Relaxed structures: Co6HfTaTiSi6

Hydrostatic pressure was applied to Co6HfTaTiSi6. The atoms and the lattice relaxed at each pressure.

Co6HfTaTiSi6 (Fmm2), at 5 GPa, relaxed in r2SCAN:
{"group": "Fmm2", "cell": {"a": 5.106, "b": 9.517, "c": 15.315}, "sites": [["Co", "8b", 0.25, 0.25, 0.0841], ["Co", "8b", 0.25, 0.25, 0.2504], ["Co", "8b", 0.25, 0.25, 0.4155], ["Hf", "4a", 0, 0, 0.0002], ["Si", "8c", 0, 0.119, 0.8317], ["Si", "8c", 0, 0.1194, 0.1679], ["Si", "8c", 0, 0.1206, 0.5004], ["Ta", "4a", 0, 0, 0.3343], ["Ti", "4a", 0, 0, 0.6653]]}

Co6HfTaTiSi6 (Fmm2), at 5 GPa, relaxed in PBEsol:
{"group": "Fmm2", "cell": {"a": 5.094, "b": 9.502, "c": 15.276}, "sites": [["Co", "8b", 0.25, 0.25, 0.0842], ["Co", "8b", 0.25, 0.25, 0.2503], ["Co", "8b", 0.25, 0.25, 0.4156], ["Hf", "4a", 0, 0, 0.0002], ["Si", "8c", 0, 0.1188, 0.8317], ["Si", "8c", 0, 0.119, 0.1679], ["Si", "8c", 0, 0.1202, 0.5004], ["Ta", "4a", 0, 0, 0.3341], ["Ti", "4a", 0, 0, 0.6655]]}

Co6HfTaTiSi6 (Fmm2), at 10 GPa, relaxed in r2SCAN:
{"group": "Fmm2", "cell": {"a": 5.069, "b": 9.457, "c": 15.206}, "sites": [["Co", "8b", 0.25, 0.25, 0.0842], ["Co", "8b", 0.25, 0.25, 0.2503], ["Co", "8b", 0.25, 0.25, 0.4156], ["Hf", "4a", 0, 0, 0.0002], ["Si", "8c", 0, 0.1188, 0.8317], ["Si", "8c", 0, 0.119, 0.1679], ["Si", "8c", 0, 0.1203, 0.5005], ["Ta", "4a", 0, 0, 0.3343], ["Ti", "4a", 0, 0, 0.6654]]}

Co6HfTaTiSi6 (Fmm2), at 10 GPa, relaxed in PBEsol:
{"group": "Fmm2", "cell": {"a": 5.057, "b": 9.445, "c": 15.165}, "sites": [["Co", "8b", 0.25, 0.25, 0.0842], ["Co", "8b", 0.25, 0.25, 0.2502], ["Co", "8b", 0.25, 0.25, 0.4156], ["Hf", "4a", 0, 0, 0.0002], ["Si", "8c", 0, 0.1185, 0.8317], ["Si", "8c", 0, 0.1187, 0.1678], ["Si", "8c", 0, 0.1199, 0.5005], ["Ta", "4a", 0, 0, 0.3341], ["Ti", "4a", 0, 0, 0.6656]]}

Co6HfTaTiSi6 (Fmm2), at 15 GPa, relaxed in r2SCAN:
{"group": "Fmm2", "cell": {"a": 5.036, "b": 9.403, "c": 15.105}, "sites": [["Co", "8b", 0.25, 0.25, 0.0842], ["Co", "8b", 0.25, 0.25, 0.2502], ["Co", "8b", 0.25, 0.25, 0.4156], ["Hf", "4a", 0, 0, 0.0001], ["Si", "8c", 0, 0.1186, 0.8316], ["Si", "8c", 0, 0.1187, 0.1678], ["Si", "8c", 0, 0.12, 0.5005], ["Ta", "4a", 0, 0, 0.3342], ["Ti", "4a", 0, 0, 0.6655]]}

Co6HfTaTiSi6 (Fmm2), at 15 GPa, relaxed in PBEsol:
{"group": "Fmm2", "cell": {"a": 5.024, "b": 9.39, "c": 15.065}, "sites": [["Co", "8b", 0.25, 0.25, 0.0842], ["Co", "8b", 0.25, 0.25, 0.2502], ["Co", "8b", 0.25, 0.25, 0.4157], ["Hf", "4a", 0, 0, 0.0001], ["Si", "8c", 0, 0.1183, 0.8316], ["Si", "8c", 0, 0.1184, 0.1678], ["Si", "8c", 0, 0.1197, 0.5006], ["Ta", "4a", 0, 0, 0.3341], ["Ti", "4a", 0, 0, 0.6657]]}
